Relaxed structures: Cs2LiMnO4

In Cs2LiMnO4, one Mn atom in 4 was replaced by Fe or Re. All runs used one cell of 32 atoms, in which the atoms and the lattice relaxed.

Cs2LiMnO4 (Cmc21), spin-polarized, relaxed in HSE06:
{"group": "Cmc2_1", "cell": {"a": 5.989, "b": 12.282, "c": 8.206}, "sites": [["Cs", "4a", 0, 0.0734, 0.9998], ["Cs", "4a", 0, 0.3934, 0.8649], ["Li", "4a", 0, 0.2084, 0.5843], ["Mn", "4a", 0, 0.2999, 0.3032], ["O", "4a", 0, 0.1658, 0.351], ["O", "4a", 0, 0.3596, 0.4883], ["O", "8b", 0.2319, 0.3334, 0.2007]]}

Cs2LiMnO4 (Cmc21), spin-polarized, relaxed in PBEsol:
{"group": "Cmc2_1", "cell": {"a": 5.945, "b": 11.993, "c": 8.104}, "sites": [["Cs", "4a", 0, 0.0713, 0.9993], ["Cs", "4a", 0, 0.3933, 0.1356], ["Li", "4a", 0, 0.2071, 0.4164], ["Mn", "4a", 0, 0.3027, 0.697], ["O", "4a", 0, 0.164, 0.6513], ["O", "4a", 0, 0.3621, 0.5065], ["O", "8b", 0.2346, 0.3391, 0.8005]]}

Cs2LiMnO4 (Cmc21), spin-polarized, relaxed in r2SCAN:
{"group": "Cmc2_1", "cell": {"a": 5.984, "b": 12.116, "c": 8.176}, "sites": [["Cs", "4a", 0, 0.0711, 0.0029], ["Cs", "4a", 0, 0.3936, 0.8626], ["Li", "4a", 0, 0.2079, 0.5841], ["Mn", "4a", 0, 0.3014, 0.3029], ["O", "4a", 0, 0.1646, 0.3507], ["O", "4a", 0, 0.3612, 0.4906], ["O", "8b", 0.2335, 0.3362, 0.1996]]}

Fe substituting for Mn in Cs2LiMnO4 (Cmc21), 1 in 4, spin-polarized, relaxed in HSE06:
32
Lattice="2.9836 -6.1449 -0.0519 5.9637 0.0691 8.2212 -5.9689 0.07 8.2249" pbc="T T T"
O 1.385 -4.119 2.415
Li 2.988 -3.587 3.375
O 2.984 -1.772 4.126
Cs -0.005 -0.863 4.072
Cs -0.005 -4.8 5.192
Cs 5.973 -4.844 5.218
O 2.989 -4.053 5.264
Fe 2.983 -2.398 5.701
O -1.594 -2.001 6.538
O 1.665 -1.875 6.631
O 4.295 -1.86 6.634
Li 0.02 -2.476 7.518
Li 5.939 -2.465 7.511
Cs -2.997 -5.164 8.189
Cs 2.989 -5.151 8.191
O 0.024 -4.341 8.286
O 5.935 -4.319 8.284
Cs -2.984 -1.246 9.288
Cs 2.978 -1.226 9.309
O -0.019 -1.978 9.444
O 5.981 -1.956 9.436
Mn 0 -3.63 9.817
Mn 5.961 -3.606 9.813
O -1.388 -4.073 10.641
O 1.385 -4.035 10.665
O 4.575 -4.008 10.663
Li 2.975 -3.483 11.616
Cs 0 -0.8 12.299
O 2.976 -1.618 12.404
O 2.978 -3.995 13.533
Mn 2.978 -2.348 13.923
O 1.587 -1.932 14.761

Fe substituting for Mn in Cs2LiMnO4 (Cmc21), 1 in 4, spin-polarized, relaxed in PBEsol:
32
Lattice="2.9601 -5.9992 -0.0553 5.9171 0.0731 8.1142 -5.9211 0.0742 8.1171" pbc="T T T"
O 1.391 -4.083 2.391
Li 2.966 -3.516 3.334
O 2.962 -1.696 4.03
Cs 0.002 -0.82 4.014
Cs -0.001 -4.69 5.128
Cs 5.922 -4.739 5.156
O 2.965 -3.973 5.218
Fe 2.96 -2.301 5.626
O -1.564 -1.887 6.46
O 1.638 -1.746 6.556
O 4.274 -1.733 6.56
Li 0.027 -2.393 7.418
Li 5.887 -2.382 7.41
Cs -2.974 -5.063 8.072
Cs 2.968 -5.053 8.072
O 0.025 -4.26 8.13
O 5.888 -4.239 8.131
Cs -2.96 -1.209 9.168
Cs 2.954 -1.187 9.194
O -0.016 -1.903 9.336
O 5.931 -1.88 9.328
Mn 0.001 -3.57 9.686
Mn 5.914 -3.546 9.683
O -1.393 -4.038 10.508
O 1.392 -4.003 10.531
O 4.523 -3.974 10.531
Li 2.951 -3.406 11.467
Cs -0.005 -0.744 12.134
O 2.953 -1.542 12.198
O 2.955 -3.916 13.371
Mn 2.956 -2.253 13.74
O 1.561 -1.811 14.577

Fe substituting for Mn in Cs2LiMnO4 (Cmc21), 1 in 4, spin-polarized, relaxed in r2SCAN:
32
Lattice="2.9814 -6.0576 -0.0507 5.9592 0.0668 8.1889 -5.9641 0.0679 8.1924" pbc="T T T"
O 1.393 -4.087 2.415
Li 2.986 -3.544 3.362
Cs 0 -0.832 4.038
O 2.982 -1.727 4.098
Cs 5.965 -4.787 5.217
Cs -0.001 -4.739 5.192
O 2.987 -4.019 5.246
Fe 2.982 -2.354 5.682
O -1.584 -1.943 6.524
O 1.653 -1.815 6.611
O 4.302 -1.8 6.614
Li 0.023 -2.433 7.487
Li 5.932 -2.423 7.479
Cs -2.994 -5.119 8.133
Cs 2.987 -5.112 8.133
O 0.023 -4.297 8.232
O 5.931 -4.278 8.231
Cs -2.982 -1.225 9.272
Cs 2.976 -1.202 9.301
O -0.014 -1.932 9.407
O 5.971 -1.912 9.399
Mn 0.001 -3.593 9.78
Mn 5.955 -3.572 9.775
O -1.396 -4.044 10.608
O 1.394 -4.012 10.631
O 4.561 -3.985 10.63
Li 2.973 -3.441 11.573
Cs -0.005 -0.761 12.232
O 2.974 -1.578 12.337
O 2.976 -3.958 13.481
Mn 2.976 -2.302 13.872
O 1.578 -1.875 14.714

Re substituting for Mn in Cs2LiMnO4 (Cmc21), 1 in 4, spin-polarized, relaxed in HSE06:
32
Lattice="2.9165 -6.2155 -0.0655 5.8052 0.076 8.2227 -6.0648 -0.0277 8.4147" pbc="T T T"
O 1.298 -4.101 2.334
Li 2.903 -3.662 3.319
O 3.181 -1.849 4.112
Cs -0.063 -0.915 4.073
Cs 5.874 -4.809 5.166
O 2.703 -4.167 5.2
Cs -0.152 -4.914 5.276
Mn -3.044 -2.495 5.819
Re 2.936 -2.464 5.795
O -1.639 -2.084 6.639
O 4.138 -1.399 6.611
O 1.724 -2.571 7.115
Li 5.721 -2.34 7.469
Li -0.127 -2.71 7.73
O 5.62 -4.245 8.238
Cs -3.234 -5.273 8.308
Cs 2.715 -5.29 8.296
O -0.233 -4.563 8.47
O 5.747 -1.9 9.419
Cs -3.139 -1.362 9.443
Cs 2.794 -1.191 9.48
O -0.216 -2.2 9.644
Mn 5.7 -3.56 9.774
Mn -0.214 -3.853 10.003
O 4.332 -3.937 10.667
O -1.587 -4.323 10.837
O 1.184 -4.285 10.824
Li 2.741 -3.548 11.708
Cs -0.17 -0.776 12.382
O 2.743 -1.672 12.525
O 2.776 -4.059 13.624
O 1.363 -2.054 14.894

Re substituting for Mn in Cs2LiMnO4 (Cmc21), 1 in 4, spin-polarized, relaxed in PBEsol:
32
Lattice="2.8908 -6.0804 -0.0679 5.7409 0.0726 8.106 -6.0274 -0.0303 8.3165" pbc="T T T"
O 1.291 -4.069 2.325
Li 2.876 -3.603 3.278
O 3.152 -1.792 4.032
Cs -0.062 -0.888 4.014
Cs 5.823 -4.698 5.086
Cs -0.151 -4.812 5.21
O 2.702 -4.115 5.153
Re 2.914 -2.394 5.73
Mn -3.031 -2.411 5.752
O 4.08 -1.269 6.533
O -1.625 -1.957 6.573
O 1.711 -2.514 7.064
Li 5.629 -2.287 7.35
Li -0.139 -2.629 7.632
O 5.551 -4.192 8.085
Cs -3.226 -5.17 8.205
Cs 2.673 -5.218 8.175
O -0.257 -4.488 8.309
O 5.676 -1.841 9.292
Cs -3.136 -1.334 9.325
Cs 2.766 -1.128 9.372
O -0.223 -2.129 9.538
Mn 5.627 -3.514 9.638
Mn -0.23 -3.8 9.866
O 4.253 -3.911 10.531
O -1.613 -4.29 10.695
O 1.169 -4.271 10.682
Li 2.69 -3.48 11.552
Cs -0.185 -0.728 12.216
O 2.689 -1.609 12.318
O 2.743 -3.993 13.459
O 1.296 -1.974 14.704

Re substituting for Mn in Cs2LiMnO4 (Cmc21), 1 in 4, spin-polarized, relaxed in r2SCAN:
32
Lattice="2.9121 -6.1283 -0.0586 5.7968 0.0664 8.1849 -6.0638 -0.0401 8.3817" pbc="T T T"
O 1.298 -4.073 2.351
Li 2.9 -3.621 3.311
Cs -0.052 -0.895 4.043
O 3.178 -1.812 4.091
Cs 5.867 -4.747 5.146
O 2.719 -4.139 5.185
Cs -0.143 -4.862 5.281
Mn -3.049 -2.453 5.804
Re 2.938 -2.426 5.786
O -1.642 -2.021 6.635
O 4.128 -1.333 6.601
O 1.715 -2.545 7.106
Li 5.695 -2.318 7.433
Li -0.134 -2.668 7.695
Cs 2.705 -5.287 8.228
O 5.611 -4.228 8.189
Cs -3.236 -5.228 8.263
O -0.241 -4.521 8.409
O 5.728 -1.874 9.378
Cs -3.15 -1.355 9.426
Cs 2.789 -1.154 9.47
O -0.213 -2.151 9.6
Mn 5.685 -3.543 9.737
Mn -0.216 -3.816 9.955
O 4.311 -3.936 10.635
O -1.601 -4.292 10.791
O 1.187 -4.263 10.779
Li 2.733 -3.514 11.658
Cs -0.169 -0.747 12.311
O 2.734 -1.646 12.458
O 2.771 -4.035 13.571
O 1.333 -2.023 14.839
